Relaxed structures: C28H18N2O2

Hydrostatic pressure was applied to C28H18N2O2. The atoms and the lattice relaxed at each pressure.

C28H18N2O2 (P21/c), relaxed in r2SCAN+D3(BJ) (our DFT code) (doubtful: two programs disagree under rVV10):
{"group": "P2_1/c", "cell": {"a": 21.089, "b": 6.823, "c": 6.395, "beta": 92.02}, "sites": [["C", "4e", 0.0321, 0.5004, 0.4924], ["C", "4e", 0.0792, 0.0271, 0.1687], ["C", "4e", 0.1287, 0.5187, 0.3564], ["C", "4e", 0.1406, 0.0182, 0.0709], ["C", "4e", 0.1783, 0.5483, 0.2233], ["C", "4e", 0.2023, 0.0285, 0.1527], ["C", "4e", 0.2396, 0.5406, 0.3086], ["C", "4e", 0.2531, 0.5037, 0.5229], ["C", "4e", 0.3192, 0.5025, 0.6073], ["C", "4e", 0.3358, 0.0958, 0.2937], ["C", "4e", 0.3675, 0.6, 0.5038], ["C", "4e", 0.398, 0.099, 0.3724], ["C", "4e", 0.4296, 0.5961, 0.5821], ["C", "4e", 0.4454, 0.0044, 0.2656], ["H", "4e", 0.044, 0.5314, 0.1667], ["H", "4e", 0.1689, 0.5795, 0.0596], ["H", "4e", 0.2104, 0.0576, 0.3176], ["H", "4e", 0.2785, 0.5631, 0.2052], ["H", "4e", 0.3, 0.1746, 0.3767], ["H", "4e", 0.3567, 0.682, 0.3621], ["H", "4e", 0.4091, 0.1775, 0.5164], ["H", "4e", 0.466, 0.6722, 0.4988], ["H", "4e", 0.4943, 0.0085, 0.3236], ["N", "4e", 0.0643, 0.5276, 0.3124], ["O", "4e", 0.0662, 0.0467, 0.3541]]}

C28H18N2O2 (P21/c), relaxed in rVV10 (our DFT code) (doubtful: two programs disagree under rVV10):
{"group": "P2_1/c", "cell": {"a": 21.239, "b": 6.828, "c": 6.393, "beta": 91.99}, "sites": [["C", "4e", 0.0321, 0.5005, 0.4923], ["C", "4e", 0.0792, 0.0267, 0.1692], ["C", "4e", 0.1287, 0.5185, 0.3551], ["C", "4e", 0.1404, 0.0182, 0.0711], ["C", "4e", 0.1783, 0.5475, 0.2212], ["C", "4e", 0.2021, 0.0285, 0.1534], ["C", "4e", 0.2395, 0.5398, 0.307], ["C", "4e", 0.253, 0.5033, 0.5229], ["C", "4e", 0.3189, 0.5026, 0.6082], ["C", "4e", 0.3354, 0.0939, 0.2974], ["C", "4e", 0.3673, 0.5985, 0.5025], ["C", "4e", 0.3975, 0.0977, 0.3764], ["C", "4e", 0.4295, 0.5943, 0.5811], ["C", "4e", 0.4451, 0.005, 0.267], ["H", "4e", 0.044, 0.5297, 0.1635], ["H", "4e", 0.1689, 0.578, 0.0562], ["H", "4e", 0.2101, 0.0577, 0.3195], ["H", "4e", 0.2784, 0.562, 0.2027], ["H", "4e", 0.2995, 0.1713, 0.3825], ["H", "4e", 0.3567, 0.679, 0.3586], ["H", "4e", 0.4085, 0.1747, 0.5225], ["H", "4e", 0.4658, 0.6693, 0.4959], ["H", "4e", 0.4939, 0.0098, 0.3252], ["N", "4e", 0.0643, 0.5276, 0.3108], ["O", "4e", 0.0661, 0.0463, 0.357]]}

C28H18N2O2 (P21/c), relaxed in optPBE-vdW (VASP):
{"group": "P2_1/c", "cell": {"a": 21.332, "b": 6.956, "c": 6.498, "beta": 92.18}, "sites": [["C", "4e", 0.032, 0.5006, 0.4927], ["C", "4e", 0.0791, 0.0259, 0.167], ["C", "4e", 0.1282, 0.5186, 0.3577], ["C", "4e", 0.1401, 0.0168, 0.0704], ["C", "4e", 0.1775, 0.5464, 0.2258], ["C", "4e", 0.2016, 0.0266, 0.1519], ["C", "4e", 0.2385, 0.5388, 0.3105], ["C", "4e", 0.2522, 0.5038, 0.5233], ["C", "4e", 0.318, 0.5027, 0.6072], ["C", "4e", 0.3348, 0.0945, 0.2919], ["C", "4e", 0.3661, 0.599, 0.5046], ["C", "4e", 0.3968, 0.098, 0.3695], ["C", "4e", 0.4281, 0.595, 0.5819], ["C", "4e", 0.444, 0.0047, 0.2635], ["H", "4e", 0.0434, 0.5317, 0.17], ["H", "4e", 0.1681, 0.5757, 0.0632], ["H", "4e", 0.2096, 0.0543, 0.3157], ["H", "4e", 0.2772, 0.5598, 0.2076], ["H", "4e", 0.2993, 0.1723, 0.3745], ["H", "4e", 0.3552, 0.6801, 0.3644], ["H", "4e", 0.4081, 0.1753, 0.5122], ["H", "4e", 0.4641, 0.6706, 0.4994], ["H", "4e", 0.4927, 0.0089, 0.321], ["N", "4e", 0.0639, 0.5275, 0.3142], ["O", "4e", 0.0663, 0.046, 0.3522]]}

C28H18N2O2 (P21/c), relaxed in r2SCAN+D4 (our DFT code):
{"group": "P2_1/c", "cell": {"a": 21.102, "b": 6.857, "c": 6.405, "beta": 92.03}, "sites": [["C", "4e", 0.0321, 0.5003, 0.4923], ["C", "4e", 0.0791, 0.0264, 0.1684], ["C", "4e", 0.1285, 0.5189, 0.3569], ["C", "4e", 0.1404, 0.0178, 0.0708], ["C", "4e", 0.1781, 0.5481, 0.2239], ["C", "4e", 0.2021, 0.0279, 0.1526], ["C", "4e", 0.2393, 0.5405, 0.3091], ["C", "4e", 0.2529, 0.5037, 0.5231], ["C", "4e", 0.3189, 0.5025, 0.6072], ["C", "4e", 0.3355, 0.0958, 0.293], ["C", "4e", 0.3671, 0.5999, 0.5042], ["C", "4e", 0.3976, 0.099, 0.3716], ["C", "4e", 0.4292, 0.5959, 0.5824], ["C", "4e", 0.445, 0.0044, 0.2653], ["H", "4e", 0.0439, 0.5312, 0.1673], ["H", "4e", 0.1687, 0.579, 0.0605], ["H", "4e", 0.2102, 0.0568, 0.3173], ["H", "4e", 0.2782, 0.5628, 0.2059], ["H", "4e", 0.2997, 0.1746, 0.3756], ["H", "4e", 0.3563, 0.6818, 0.3631], ["H", "4e", 0.4088, 0.1775, 0.5151], ["H", "4e", 0.4655, 0.6719, 0.4993], ["H", "4e", 0.4939, 0.0085, 0.3233], ["N", "4e", 0.0642, 0.5273, 0.3127], ["O", "4e", 0.066, 0.0462, 0.3534]]}

C28H18N2O2 (P21/c), at 1.5 GPa, relaxed in r2SCAN+D3(BJ) (our DFT code):
{"group": "P2_1/c", "cell": {"a": 20.948, "b": 6.503, "c": 6.217, "beta": 91.52}, "sites": [["C", "4e", 0.0323, 0.501, 0.4915], ["C", "4e", 0.0792, 0.0344, 0.1704], ["C", "4e", 0.1294, 0.5211, 0.3507], ["C", "4e", 0.141, 0.0257, 0.0693], ["C", "4e", 0.1797, 0.5556, 0.2148], ["C", "4e", 0.2028, 0.0395, 0.1528], ["C", "4e", 0.241, 0.5454, 0.3022], ["C", "4e", 0.2542, 0.5005, 0.521], ["C", "4e", 0.3203, 0.5014, 0.6084], ["C", "4e", 0.3358, 0.0885, 0.3076], ["C", "4e", 0.3697, 0.5933, 0.4957], ["C", "4e", 0.3981, 0.0914, 0.389], ["C", "4e", 0.4318, 0.591, 0.5774], ["C", "4e", 0.4467, 0.0037, 0.2722], ["H", "4e", 0.0448, 0.5365, 0.1571], ["H", "4e", 0.1708, 0.5942, 0.048], ["H", "4e", 0.2103, 0.0769, 0.3208], ["H", "4e", 0.2803, 0.5732, 0.1965], ["H", "4e", 0.2991, 0.1614, 0.3993], ["H", "4e", 0.3601, 0.6691, 0.3437], ["H", "4e", 0.4082, 0.1634, 0.5431], ["H", "4e", 0.469, 0.6636, 0.4874], ["H", "4e", 0.4957, 0.0076, 0.3312], ["N", "4e", 0.0648, 0.5354, 0.3072], ["O", "4e", 0.0658, 0.0574, 0.3608]]}

C28H18N2O2 (P21/c), at 1.5 GPa, relaxed in rVV10 (our DFT code):
{"group": "P2_1/c", "cell": {"a": 21.105, "b": 6.513, "c": 6.242, "beta": 91.68}, "sites": [["C", "4e", 0.0323, 0.5009, 0.4916], ["C", "4e", 0.0793, 0.0327, 0.1707], ["C", "4e", 0.1292, 0.5202, 0.3503], ["C", "4e", 0.1408, 0.0247, 0.0699], ["C", "4e", 0.1793, 0.5531, 0.214], ["C", "4e", 0.2027, 0.0381, 0.1536], ["C", "4e", 0.2407, 0.5433, 0.3015], ["C", "4e", 0.254, 0.5003, 0.5213], ["C", "4e", 0.32, 0.5016, 0.609], ["C", "4e", 0.3356, 0.0865, 0.3098], ["C", "4e", 0.3694, 0.5917, 0.4948], ["C", "4e", 0.398, 0.0899, 0.3908], ["C", "4e", 0.4315, 0.5893, 0.5763], ["C", "4e", 0.4465, 0.0041, 0.2725], ["H", "4e", 0.0444, 0.5349, 0.1554], ["H", "4e", 0.1702, 0.5896, 0.0462], ["H", "4e", 0.2103, 0.074, 0.3224], ["H", "4e", 0.2799, 0.5699, 0.1951], ["H", "4e", 0.299, 0.1577, 0.4032], ["H", "4e", 0.3597, 0.6659, 0.3413], ["H", "4e", 0.4082, 0.1602, 0.5464], ["H", "4e", 0.4686, 0.6608, 0.4848], ["H", "4e", 0.4955, 0.0085, 0.3317], ["N", "4e", 0.0646, 0.534, 0.3063], ["O", "4e", 0.066, 0.0549, 0.363]]}

C28H18N2O2 (P21/c), at 1.5 GPa, relaxed in optPBE-vdW (VASP):
{"group": "P2_1/c", "cell": {"a": 21.195, "b": 6.599, "c": 6.311, "beta": 91.79}, "sites": [["C", "4e", 0.0322, 0.5011, 0.4919], ["C", "4e", 0.0792, 0.0326, 0.1693], ["C", "4e", 0.1288, 0.5211, 0.3524], ["C", "4e", 0.1405, 0.0238, 0.0695], ["C", "4e", 0.1786, 0.5534, 0.2174], ["C", "4e", 0.2021, 0.0371, 0.1526], ["C", "4e", 0.2399, 0.5434, 0.3042], ["C", "4e", 0.2532, 0.5008, 0.5218], ["C", "4e", 0.3192, 0.5014, 0.6086], ["C", "4e", 0.335, 0.0865, 0.3069], ["C", "4e", 0.3683, 0.5911, 0.4958], ["C", "4e", 0.3972, 0.0896, 0.3871], ["C", "4e", 0.4303, 0.5888, 0.5764], ["C", "4e", 0.4454, 0.004, 0.2703], ["H", "4e", 0.044, 0.5369, 0.1603], ["H", "4e", 0.1696, 0.5896, 0.0514], ["H", "4e", 0.2096, 0.0728, 0.3196], ["H", "4e", 0.2788, 0.5694, 0.1987], ["H", "4e", 0.2986, 0.1573, 0.3992], ["H", "4e", 0.3586, 0.665, 0.3443], ["H", "4e", 0.4075, 0.1594, 0.5408], ["H", "4e", 0.4672, 0.6601, 0.4863], ["H", "4e", 0.4943, 0.0081, 0.329], ["N", "4e", 0.0643, 0.5347, 0.3089], ["O", "4e", 0.0661, 0.0558, 0.3597]]}

C28H18N2O2 (P21/c), at 1.5 GPa, relaxed in r2SCAN+D4 (our DFT code):
{"group": "P2_1/c", "cell": {"a": 20.951, "b": 6.532, "c": 6.22, "beta": 91.49}, "sites": [["C", "4e", 0.0323, 0.5009, 0.4915], ["C", "4e", 0.0791, 0.0344, 0.1701], ["C", "4e", 0.1293, 0.5214, 0.351], ["C", "4e", 0.1408, 0.0257, 0.0692], ["C", "4e", 0.1796, 0.556, 0.2152], ["C", "4e", 0.2026, 0.0396, 0.1526], ["C", "4e", 0.2409, 0.5457, 0.3025], ["C", "4e", 0.254, 0.5005, 0.5211], ["C", "4e", 0.3201, 0.5013, 0.6083], ["C", "4e", 0.3357, 0.0891, 0.3068], ["C", "4e", 0.3694, 0.5937, 0.4961], ["C", "4e", 0.3979, 0.0919, 0.3881], ["C", "4e", 0.4316, 0.5913, 0.5775], ["C", "4e", 0.4465, 0.0038, 0.2717], ["H", "4e", 0.0448, 0.5372, 0.1574], ["H", "4e", 0.1707, 0.5948, 0.0486], ["H", "4e", 0.2101, 0.0771, 0.3205], ["H", "4e", 0.2802, 0.5737, 0.197], ["H", "4e", 0.299, 0.1623, 0.3982], ["H", "4e", 0.3598, 0.6699, 0.3446], ["H", "4e", 0.4081, 0.1643, 0.5417], ["H", "4e", 0.4687, 0.6643, 0.4878], ["H", "4e", 0.4955, 0.0076, 0.3307], ["N", "4e", 0.0648, 0.5356, 0.3073], ["O", "4e", 0.0657, 0.058, 0.3604]]}

C28H18N2O2 (P21/c), at 3 GPa, relaxed in r2SCAN+D3(BJ) (our DFT code):
{"group": "P2_1/c", "cell": {"a": 20.853, "b": 6.327, "c": 6.09, "beta": 91.2}, "sites": [["C", "4e", 0.0324, 0.5019, 0.491], ["C", "4e", 0.0792, 0.0399, 0.1714], ["C", "4e", 0.1299, 0.5238, 0.3466], ["C", "4e", 0.1412, 0.0308, 0.0678], ["C", "4e", 0.1805, 0.5617, 0.2087], ["C", "4e", 0.2031, 0.048, 0.1525], ["C", "4e", 0.2419, 0.5494, 0.2976], ["C", "4e", 0.2548, 0.0017, 0.0194], ["C", "4e", 0.3208, 0.5007, 0.6086], ["C", "4e", 0.3358, 0.0842, 0.3153], ["C", "4e", 0.3708, 0.5893, 0.4901], ["C", "4e", 0.3982, 0.0874, 0.3981], ["C", "4e", 0.4329, 0.5882, 0.5738], ["C", "4e", 0.4474, 0.0037, 0.2752], ["H", "4e", 0.0451, 0.5424, 0.1509], ["H", "4e", 0.1719, 0.6055, 0.0396], ["H", "4e", 0.2102, 0.0921, 0.3224], ["H", "4e", 0.2814, 0.5819, 0.1908], ["H", "4e", 0.2986, 0.1528, 0.4124], ["H", "4e", 0.3619, 0.6613, 0.3319], ["H", "4e", 0.4079, 0.1555, 0.5583], ["H", "4e", 0.4705, 0.6594, 0.4801], ["H", "4e", 0.4965, 0.0077, 0.3347], ["N", "4e", 0.0651, 0.5428, 0.3039], ["O", "4e", 0.0657, 0.0663, 0.3653]]}

C28H18N2O2 (P21/c), at 3 GPa, relaxed in rVV10 (our DFT code):
{"group": "P2_1/c", "cell": {"a": 20.997, "b": 6.35, "c": 6.126, "beta": 91.33}, "sites": [["C", "4e", 0.0324, 0.5021, 0.4909], ["C", "4e", 0.0793, 0.0383, 0.1711], ["C", "4e", 0.1297, 0.5235, 0.3462], ["C", "4e", 0.1411, 0.0296, 0.068], ["C", "4e", 0.1802, 0.5598, 0.208], ["C", "4e", 0.203, 0.0464, 0.1527], ["C", "4e", 0.2417, 0.5479, 0.2969], ["C", "4e", 0.2547, 0.0016, 0.0194], ["C", "4e", 0.3207, 0.5009, 0.6089], ["C", "4e", 0.3358, 0.0831, 0.3163], ["C", "4e", 0.3707, 0.5887, 0.4901], ["C", "4e", 0.3982, 0.0868, 0.3989], ["C", "4e", 0.4328, 0.5876, 0.5738], ["C", "4e", 0.4474, 0.0039, 0.2757], ["H", "4e", 0.0447, 0.5411, 0.1494], ["H", "4e", 0.1715, 0.6017, 0.0382], ["H", "4e", 0.2102, 0.089, 0.3232], ["H", "4e", 0.2811, 0.5792, 0.1895], ["H", "4e", 0.2985, 0.151, 0.4138], ["H", "4e", 0.3617, 0.6595, 0.3311], ["H", "4e", 0.408, 0.154, 0.5596], ["H", "4e", 0.4703, 0.6586, 0.4796], ["H", "4e", 0.4965, 0.0083, 0.3353], ["N", "4e", 0.0648, 0.5422, 0.3031], ["O", "4e", 0.0658, 0.0642, 0.3666]]}

C28H18N2O2 (P21/c), at 3 GPa, relaxed in optPBE-vdW (VASP):
{"group": "P2_1/c", "cell": {"a": 21.086, "b": 6.411, "c": 6.183, "beta": 91.52}, "sites": [["C", "4e", 0.0323, 0.5019, 0.4912], ["C", "4e", 0.0792, 0.0376, 0.1701], ["C", "4e", 0.1292, 0.5238, 0.348], ["C", "4e", 0.1408, 0.0288, 0.0679], ["C", "4e", 0.1794, 0.5595, 0.2109], ["C", "4e", 0.2025, 0.0452, 0.152], ["C", "4e", 0.2407, 0.5476, 0.2991], ["C", "4e", 0.2539, 0.0011, 0.0198], ["C", "4e", 0.3199, 0.5009, 0.6084], ["C", "4e", 0.3352, 0.0823, 0.3141], ["C", "4e", 0.3696, 0.5874, 0.4902], ["C", "4e", 0.3976, 0.0857, 0.3958], ["C", "4e", 0.4317, 0.5862, 0.5728], ["C", "4e", 0.4464, 0.0038, 0.2734], ["H", "4e", 0.0443, 0.5427, 0.1536], ["H", "4e", 0.1706, 0.6007, 0.0426], ["H", "4e", 0.2098, 0.0871, 0.321], ["H", "4e", 0.2799, 0.5781, 0.1923], ["H", "4e", 0.2983, 0.1493, 0.4114], ["H", "4e", 0.3605, 0.6575, 0.3326], ["H", "4e", 0.4075, 0.1518, 0.5554], ["H", "4e", 0.4689, 0.6563, 0.4792], ["H", "4e", 0.4954, 0.0076, 0.3326], ["N", "4e", 0.0645, 0.5416, 0.3053], ["O", "4e", 0.066, 0.0634, 0.3642]]}

C28H18N2O2 (P21/c), at 3 GPa, relaxed in r2SCAN+D4 (our DFT code):
{"group": "P2_1/c", "cell": {"a": 20.859, "b": 6.348, "c": 6.097, "beta": 91.21}, "sites": [["C", "4e", 0.0323, 0.5017, 0.4909], ["C", "4e", 0.0791, 0.0397, 0.171], ["C", "4e", 0.1297, 0.5238, 0.347], ["C", "4e", 0.141, 0.0307, 0.0677], ["C", "4e", 0.1803, 0.5616, 0.2092], ["C", "4e", 0.2029, 0.0476, 0.1523], ["C", "4e", 0.2417, 0.5495, 0.298], ["C", "4e", 0.2546, 0.0016, 0.0195], ["C", "4e", 0.3206, 0.5005, 0.6086], ["C", "4e", 0.3357, 0.0845, 0.3148], ["C", "4e", 0.3705, 0.5896, 0.4907], ["C", "4e", 0.398, 0.0876, 0.3975], ["C", "4e", 0.4327, 0.5885, 0.5742], ["C", "4e", 0.4471, 0.0036, 0.2751], ["H", "4e", 0.045, 0.5428, 0.1512], ["H", "4e", 0.1718, 0.6054, 0.0403], ["H", "4e", 0.21, 0.0914, 0.3221], ["H", "4e", 0.2812, 0.5819, 0.1913], ["H", "4e", 0.2984, 0.1533, 0.4116], ["H", "4e", 0.3616, 0.6619, 0.3329], ["H", "4e", 0.4077, 0.1559, 0.5573], ["H", "4e", 0.4702, 0.6597, 0.4807], ["H", "4e", 0.4963, 0.0075, 0.3345], ["N", "4e", 0.065, 0.5425, 0.304], ["O", "4e", 0.0655, 0.0663, 0.3648]]}

C28H18N2O2 (P21/c), at 4.5 GPa, relaxed in r2SCAN+D3(BJ) (our DFT code):
{"group": "P2_1/c", "cell": {"a": 20.768, "b": 6.201, "c": 6.018, "beta": 91.1}, "sites": [["C", "4e", 0.0324, 0.5026, 0.4906], ["C", "4e", 0.0793, 0.0423, 0.1716], ["C", "4e", 0.1301, 0.5254, 0.3438], ["C", "4e", 0.1415, 0.0337, 0.0667], ["C", "4e", 0.1809, 0.5646, 0.2044], ["C", "4e", 0.2035, 0.0524, 0.1521], ["C", "4e", 0.2425, 0.5514, 0.2945], ["C", "4e", 0.2553, 0.0028, 0.0182], ["C", "4e", 0.3215, 0.5004, 0.6087], ["C", "4e", 0.3362, 0.0822, 0.3195], ["C", "4e", 0.3718, 0.588, 0.4874], ["C", "4e", 0.3988, 0.0858, 0.4032], ["C", "4e", 0.4339, 0.5878, 0.5726], ["C", "4e", 0.4483, 0.0038, 0.2773], ["H", "4e", 0.0451, 0.5468, 0.1469], ["H", "4e", 0.1725, 0.6108, 0.0339], ["H", "4e", 0.2105, 0.0996, 0.3233], ["H", "4e", 0.2822, 0.5864, 0.187], ["H", "4e", 0.2986, 0.1485, 0.4191], ["H", "4e", 0.3631, 0.6581, 0.3257], ["H", "4e", 0.4082, 0.1523, 0.5667], ["H", "4e", 0.4717, 0.659, 0.4771], ["H", "4e", 0.4976, 0.008, 0.3367], ["N", "4e", 0.0651, 0.5474, 0.3017], ["O", "4e", 0.0656, 0.0701, 0.3679]]}

C28H18N2O2 (P21/c), at 4.5 GPa, relaxed in rVV10 (our DFT code):
{"group": "P2_1/c", "cell": {"a": 20.913, "b": 6.215, "c": 6.054, "beta": 91.24}, "sites": [["C", "4e", 0.0325, 0.5026, 0.4905], ["C", "4e", 0.0794, 0.0409, 0.1714], ["C", "4e", 0.1299, 0.5248, 0.3436], ["C", "4e", 0.1413, 0.0326, 0.0669], ["C", "4e", 0.1806, 0.5627, 0.204], ["C", "4e", 0.2034, 0.0509, 0.1522], ["C", "4e", 0.2422, 0.5499, 0.2938], ["C", "4e", 0.2552, 0.0028, 0.018], ["C", "4e", 0.3212, 0.5007, 0.6086], ["C", "4e", 0.3361, 0.0806, 0.3202], ["C", "4e", 0.3715, 0.5868, 0.4867], ["C", "4e", 0.3987, 0.0847, 0.4036], ["C", "4e", 0.4337, 0.5866, 0.5717], ["C", "4e", 0.4481, 0.0039, 0.2771], ["H", "4e", 0.0446, 0.5448, 0.1458], ["H", "4e", 0.172, 0.607, 0.0328], ["H", "4e", 0.2106, 0.0965, 0.324], ["H", "4e", 0.2818, 0.5839, 0.1858], ["H", "4e", 0.2984, 0.1458, 0.4205], ["H", "4e", 0.3628, 0.6551, 0.324], ["H", "4e", 0.4083, 0.1497, 0.5678], ["H", "4e", 0.4714, 0.6571, 0.4756], ["H", "4e", 0.4975, 0.0082, 0.3369], ["N", "4e", 0.0649, 0.5461, 0.3011], ["O", "4e", 0.0659, 0.0678, 0.3691]]}

C28H18N2O2 (P21/c), at 4.5 GPa, relaxed in optPBE-vdW (VASP):
{"group": "P2_1/c", "cell": {"a": 20.992, "b": 6.27, "c": 6.094, "beta": 91.41}, "sites": [["C", "4e", 0.0323, 0.5026, 0.491], ["C", "4e", 0.0793, 0.0407, 0.171], ["C", "4e", 0.1295, 0.5253, 0.3453], ["C", "4e", 0.141, 0.0321, 0.0672], ["C", "4e", 0.1799, 0.5626, 0.2063], ["C", "4e", 0.203, 0.0505, 0.1521], ["C", "4e", 0.2414, 0.5498, 0.2956], ["C", "4e", 0.2545, 0.0027, 0.0186], ["C", "4e", 0.3206, 0.5003, 0.6083], ["C", "4e", 0.3357, 0.0805, 0.3185], ["C", "4e", 0.3706, 0.5857, 0.4867], ["C", "4e", 0.3982, 0.084, 0.4013], ["C", "4e", 0.4327, 0.5857, 0.5709], ["C", "4e", 0.4473, 0.0038, 0.2753], ["H", "4e", 0.0443, 0.547, 0.1492], ["H", "4e", 0.1711, 0.6065, 0.0362], ["H", "4e", 0.2102, 0.0961, 0.3226], ["H", "4e", 0.2806, 0.583, 0.1879], ["H", "4e", 0.2984, 0.1452, 0.4187], ["H", "4e", 0.3617, 0.6539, 0.3251], ["H", "4e", 0.408, 0.1483, 0.5646], ["H", "4e", 0.4702, 0.6557, 0.4751], ["H", "4e", 0.4966, 0.0077, 0.3346], ["N", "4e", 0.0646, 0.5463, 0.3029], ["O", "4e", 0.0659, 0.0681, 0.3677]]}

C28H18N2O2 (P21/c), at 4.5 GPa, relaxed in r2SCAN+D4 (our DFT code):
{"group": "P2_1/c", "cell": {"a": 20.769, "b": 6.214, "c": 6.022, "beta": 91.1}, "sites": [["C", "4e", 0.0324, 0.5025, 0.4905], ["C", "4e", 0.0792, 0.0423, 0.1714], ["C", "4e", 0.1299, 0.5252, 0.3442], ["C", "4e", 0.1413, 0.0336, 0.0668], ["C", "4e", 0.1808, 0.5644, 0.205], ["C", "4e", 0.2033, 0.0522, 0.1522], ["C", "4e", 0.2423, 0.5514, 0.2949], ["C", "4e", 0.2551, 0.0028, 0.0184], ["C", "4e", 0.3212, 0.5004, 0.6087], ["C", "4e", 0.336, 0.0822, 0.3192], ["C", "4e", 0.3715, 0.5879, 0.4875], ["C", "4e", 0.3986, 0.0858, 0.4027], ["C", "4e", 0.4337, 0.5876, 0.5726], ["C", "4e", 0.448, 0.0038, 0.277], ["H", "4e", 0.045, 0.5466, 0.1472], ["H", "4e", 0.1723, 0.6105, 0.0345], ["H", "4e", 0.2103, 0.0993, 0.3233], ["H", "4e", 0.282, 0.5862, 0.1874], ["H", "4e", 0.2984, 0.1486, 0.4187], ["H", "4e", 0.3628, 0.658, 0.3261], ["H", "4e", 0.408, 0.1522, 0.5659], ["H", "4e", 0.4714, 0.6587, 0.4772], ["H", "4e", 0.4974, 0.0079, 0.3364], ["N", "4e", 0.065, 0.5469, 0.3018], ["O", "4e", 0.0655, 0.0699, 0.3675]]}

C28H18N2O2 (P21/c), at 6 GPa, relaxed in r2SCAN+D3(BJ) (our DFT code):
{"group": "P2_1/c", "cell": {"a": 20.69, "b": 6.091, "c": 5.956, "beta": 91.08}, "sites": [["C", "4e", 0.0325, 0.5033, 0.4903], ["C", "4e", 0.0795, 0.0445, 0.1723], ["C", "4e", 0.1303, 0.5266, 0.3417], ["C", "4e", 0.1417, 0.0358, 0.0661], ["C", "4e", 0.1812, 0.5671, 0.201], ["C", "4e", 0.2039, 0.0559, 0.1522], ["C", "4e", 0.243, 0.5534, 0.2919], ["C", "4e", 0.2558, 0.0037, 0.0172], ["C", "4e", 0.3219, 0.5002, 0.6086], ["C", "4e", 0.3365, 0.0806, 0.3226], ["C", "4e", 0.3724, 0.5869, 0.4847], ["C", "4e", 0.3992, 0.0849, 0.407], ["C", "4e", 0.4346, 0.5871, 0.5712], ["C", "4e", 0.4489, 0.004, 0.2787], ["H", "4e", 0.045, 0.55, 0.1438], ["H", "4e", 0.1729, 0.6148, 0.029], ["H", "4e", 0.2109, 0.1055, 0.3245], ["H", "4e", 0.2828, 0.5901, 0.184], ["H", "4e", 0.2986, 0.1452, 0.4243], ["H", "4e", 0.3639, 0.6555, 0.3203], ["H", "4e", 0.4086, 0.1501, 0.573], ["H", "4e", 0.4726, 0.6585, 0.4745], ["H", "4e", 0.4984, 0.0084, 0.338], ["N", "4e", 0.0652, 0.5508, 0.3], ["O", "4e", 0.0657, 0.073, 0.3704]]}

C28H18N2O2 (P21/c), at 6 GPa, relaxed in rVV10 (our DFT code):
{"group": "P2_1/c", "cell": {"a": 20.855, "b": 6.097, "c": 5.997, "beta": 91.27}, "sites": [["C", "4e", 0.0326, 0.5027, 0.4906], ["C", "4e", 0.0795, 0.0427, 0.1724], ["C", "4e", 0.13, 0.5253, 0.342], ["C", "4e", 0.1415, 0.0347, 0.067], ["C", "4e", 0.1807, 0.5641, 0.201], ["C", "4e", 0.2036, 0.0541, 0.1527], ["C", "4e", 0.2425, 0.5511, 0.2915], ["C", "4e", 0.2554, 0.0034, 0.0173], ["C", "4e", 0.3215, 0.5003, 0.6086], ["C", "4e", 0.3363, 0.0788, 0.3235], ["C", "4e", 0.372, 0.5852, 0.4841], ["C", "4e", 0.399, 0.0835, 0.4077], ["C", "4e", 0.4342, 0.5857, 0.5702], ["C", "4e", 0.4486, 0.0044, 0.2784], ["H", "4e", 0.0445, 0.5482, 0.1432], ["H", "4e", 0.172, 0.6095, 0.0284], ["H", "4e", 0.211, 0.1018, 0.3255], ["H", "4e", 0.2821, 0.5867, 0.1831], ["H", "4e", 0.2984, 0.1416, 0.4261], ["H", "4e", 0.3634, 0.6517, 0.3185], ["H", "4e", 0.4085, 0.1468, 0.5746], ["H", "4e", 0.4721, 0.6562, 0.4727], ["H", "4e", 0.4981, 0.0092, 0.3382], ["N", "4e", 0.0649, 0.5484, 0.2999], ["O", "4e", 0.0658, 0.0696, 0.3721]]}

C28H18N2O2 (P21/c), at 6 GPa, relaxed in optPBE-vdW (VASP):
{"group": "P2_1/c", "cell": {"a": 20.911, "b": 6.154, "c": 6.031, "beta": 91.37}, "sites": [["C", "4e", 0.0324, 0.503, 0.4906], ["C", "4e", 0.0795, 0.0425, 0.1713], ["C", "4e", 0.1297, 0.5261, 0.3428], ["C", "4e", 0.1413, 0.0342, 0.0664], ["C", "4e", 0.1802, 0.5648, 0.2025], ["C", "4e", 0.2034, 0.0537, 0.152], ["C", "4e", 0.2419, 0.5513, 0.2928], ["C", "4e", 0.255, 0.0033, 0.0175], ["C", "4e", 0.3211, 0.5002, 0.6082], ["C", "4e", 0.336, 0.0789, 0.3217], ["C", "4e", 0.3714, 0.5847, 0.4843], ["C", "4e", 0.3986, 0.0833, 0.4054], ["C", "4e", 0.4336, 0.5851, 0.57], ["C", "4e", 0.4481, 0.0043, 0.2772], ["H", "4e", 0.0442, 0.5496, 0.1457], ["H", "4e", 0.1715, 0.6103, 0.031], ["H", "4e", 0.2106, 0.1016, 0.3237], ["H", "4e", 0.2813, 0.5865, 0.1846], ["H", "4e", 0.2984, 0.1418, 0.4239], ["H", "4e", 0.3628, 0.6511, 0.3199], ["H", "4e", 0.4082, 0.1462, 0.5714], ["H", "4e", 0.4712, 0.6552, 0.4729], ["H", "4e", 0.4975, 0.0086, 0.3366], ["N", "4e", 0.0646, 0.5495, 0.301], ["O", "4e", 0.066, 0.0704, 0.3699]]}
